Relaxed structures: ZrTiO4

In ZrTiO4, every Ti atom was replaced by Si, Ge, Nb or Hf. Each began in the structure of ZrTiO4, and the atoms and the lattice relaxed within its symmetry.

ZrTiO4 (P-4m2), unstable to distortion according to a learned potential, relaxed in r2SCAN (VASP):
{"group": "P-4m2", "cell": {"a": 3.495, "c": 5.198}, "sites": [["O", "2g", 0, 0.5, 0.3299], ["O", "2g", 0, 0.5, 0.8066], ["Ti", "1c", 0.5, 0.5, 0.5], ["Zr", "1a", 0, 0, 0]]}

ZrSiO4 (P-4m2), unstable to distortion according to a learned potential, relaxed in r2SCAN (VASP):
{"group": "P-4m2", "cell": {"a": 3.305, "c": 5.655}, "sites": [["O", "2g", 0, 0.5, 0.3754], ["O", "2g", 0, 0.5, 0.8197], ["Si", "1c", 0.5, 0.5, 0.5], ["Zr", "1a", 0, 0, 0]]}

ZrGeO4 (P-4m2), unstable to distortion according to a learned potential, relaxed in r2SCAN (VASP):
{"group": "P-4m2", "cell": {"a": 3.432, "c": 5.436}, "sites": [["Ge", "1c", 0.5, 0.5, 0.5], ["O", "2g", 0, 0.5, 0.3465], ["O", "2g", 0, 0.5, 0.8187], ["Zr", "1a", 0, 0, 0]]}

ZrNbO4 (P-4m2), relaxed in r2SCAN (VASP):
{"group": "P-4m2", "cell": {"a": 3.575, "c": 5.129}, "sites": [["Nb", "1c", 0.5, 0.5, 0.5], ["O", "2g", 0, 0.5, 0.309], ["O", "2g", 0, 0.5, 0.7972], ["Zr", "1a", 0, 0, 0]]}

ZrGeO4 (P-4m2), held on the lattice of ZrTiO4, relaxed in r2SCAN (VASP):
{"group": "P-4m2", "cell": {"a": 3.495, "c": 5.198}, "sites": [["Ge", "1c", 0.5, 0.5, 0.5], ["O", "2g", 0, 0.5, 0.3386], ["O", "2g", 0, 0.5, 0.815], ["Zr", "1a", 0, 0, 0]]}
